Relaxed structures: SbSe3

Shear strain was applied to SbSe3 between [001] and [100]. The strain is the decrease of the right angle between them, in hundredths of a radian. Only the atoms relaxed in the strained cells.

SbSe3 (P4/mmm), +1.8% shear strain between [001] and [100], relaxed in PBEsol (VASP):
{"group": "P2/m", "cell": {"a": 2.888, "b": 2.888, "c": 11.31, "beta": 91.03}, "sites": [["Sb", "1a", 0, 0, 0], ["Se", "1c", 0, 0, 0.5], ["Se", "2m", 0.0044, 0, 0.253]]}

SbSe3 (P4/mmm), +1.8% shear strain between [001] and [100], relaxed in r2SCAN (VASP):
{"group": "P2/m", "cell": {"a": 2.911, "b": 2.911, "c": 11.455, "beta": 91.03}, "sites": [["Sb", "1a", 0, 0, 0], ["Se", "1c", 0, 0, 0.5], ["Se", "2m", 0.0048, 0, 0.249]]}

SbSe3 (P4/mmm), +3.6% shear strain between [001] and [100], relaxed in PBEsol (VASP):
{"group": "P2/m", "cell": {"a": 2.888, "b": 2.888, "c": 11.311, "beta": 92.06}, "sites": [["Sb", "1a", 0, 0, 0], ["Se", "1c", 0, 0, 0.5], ["Se", "2m", 0.007, 0, 0.253]]}

SbSe3 (P4/mmm), +3.6% shear strain between [001] and [100], relaxed in r2SCAN (VASP):
{"group": "P2/m", "cell": {"a": 2.911, "b": 2.911, "c": 11.457, "beta": 92.06}, "sites": [["Sb", "1a", 0, 0, 0], ["Se", "1c", 0, 0, 0.5], ["Se", "2m", 0.0102, 0, 0.249]]}

SbSe3 (P4/mmm), +5.4% shear strain between [001] and [100], relaxed in PBEsol (VASP):
{"group": "P2/m", "cell": {"a": 2.889, "b": 2.888, "c": 11.313, "beta": 93.09}, "sites": [["Sb", "1a", 0, 0, 0], ["Se", "1c", 0, 0, 0.5], ["Se", "2m", 0.0101, 0, 0.2531]]}

SbSe3 (P4/mmm), +5.4% shear strain between [001] and [100], relaxed in r2SCAN (VASP):
{"group": "P2/m", "cell": {"a": 2.912, "b": 2.911, "c": 11.459, "beta": 93.09}, "sites": [["Sb", "1a", 0, 0, 0], ["Se", "1c", 0, 0, 0.5], ["Se", "2m", 0.0153, 0, 0.2488]]}
